Sr5Rh10Co4Si10 (Fmmm)

The starting structure is that of Sr5Rh14B10 (Fmmm), with the Rh on one of its sites replaced by Co, and B replaced by Si.

VASP relaxed the atoms and the lattice in PBE, with PBE PAW potentials (Si, Co, Sr_sv, Rh_pv), a 520 eV cutoff, Gaussian smearing of 0.1 eV and 5×5×5 k-points along the computed cell's own vectors. The spins are collinear and spin–orbit coupling is left out, so no moment has an orbital part. An atom's moment is the part within a sphere round it, so the atoms' moments needn't add up to the cell's.

Computing times, on virtual CPUs of a shared Intel Xeon server
Method | k-points | Work | Runs | Total CPU time
PBE (VASP) | 5×5×5 | 1 cell of 29 atoms, relaxed | 4 | 14 h
A total includes any relaxation, mostly from another method's geometry, and further runs for band edges, spin states, other properties or references, whose cells and meshes can differ.

The PBE formation energy is against the pure elements, each relaxed by the same method, and has no fitted corrections. In a test on known compounds, such values lay typically 0.05 eV per atom from measured enthalpies, and over 0.18 in one case of ten. It doesn't show whether the crystal is stable against other compounds.

Property | Method and value
Net spin moment of the 29-atom cell | PBE gives 0.00 μB
Formation energy | PBE gives −0.744 eV/atom
Volume | PBE gives 16.67 Å³ per atom

In PBE the state given has no atom with a moment of 0.1 μB or more, and no gap or one of under 0.1 eV. Its spins started with sizes of 2.5 μB on Co. The crystal was first relaxed from a start with parallel spins, and two other patterns of signs were then tried at that geometry. Both ended with much the same moments as the first. An order that wasn't tried may lie lower. The relaxation kept the symmetry of the atoms and their starting spins. Any distortions of under 0.02 Å were then averaged out.

The crystal is orthorhombic (Fmmm). Its 29-atom cell in POSCAR format:
Sr5Rh10Co4Si10
1.0
5.6747 0 0
-2.8374 -5.002 0
-2.8374 0 -17.0349
Si Co Sr Rh
10 4 5 10
Direct
0.9555 0.3141 0.597
0.0445 0.6859 0.403
0.3586 0.3141 0.403
0.6414 0.6859 0.597
0.0852 0.3784 0.792
0.9148 0.6216 0.208
0.2932 0.3784 0.208
0.7068 0.6216 0.792
0.137 0.274 0
0.863 0.726 0
0.3439 0.5 0.6878
0.1561 0.5 0.3123
0.6561 0.5 0.3123
0.8439 0.5 0.6878
0.2964 0 0.5928
0.7036 0 0.4072
0.3981 0 0.7963
0.6019 0 0.2037
0.5 0 0
0.25 0.5 0.5
0.75 0.5 0.5
0.4526 0.5 0.9051
0.0474 0.5 0.0949
0.5474 0.5 0.0949
0.9526 0.5 0.9051
0.1496 0 0.2991
0.8504 0 0.7009
0.0595 0 0.1191
0.9405 0 0.8809

Spin moments in μB, in the same order of atoms:
PBE: 0.00 0.00 0.00 0.00 0.00 0.00 0.00 0.00 0.00 0.00 0.00 0.00 0.00 0.00 0.00 0.00 0.00 0.00 0.00 0.00 0.00 0.00 0.00 0.00 0.00 0.00 0.00 0.00 0.00